Relaxed structures: Nb2AlC

In Nb2AlC, every Al atom was replaced by Ga, As or In. Each began in the structure of Nb2AlC, and the atoms and the lattice relaxed within its symmetry.

Nb2InC (P63/mmc), held on the lattice of Nb2AlC, relaxed in PBEsol:
{"group": "P6_3/mmc", "cell": {"a": 3.091, "c": 13.843}, "sites": [["C", "2a", 0, 0, 0], ["In", "2d", "1/3", "2/3", 0.75], ["Nb", "4f", "1/3", "2/3", 0.0849]]}
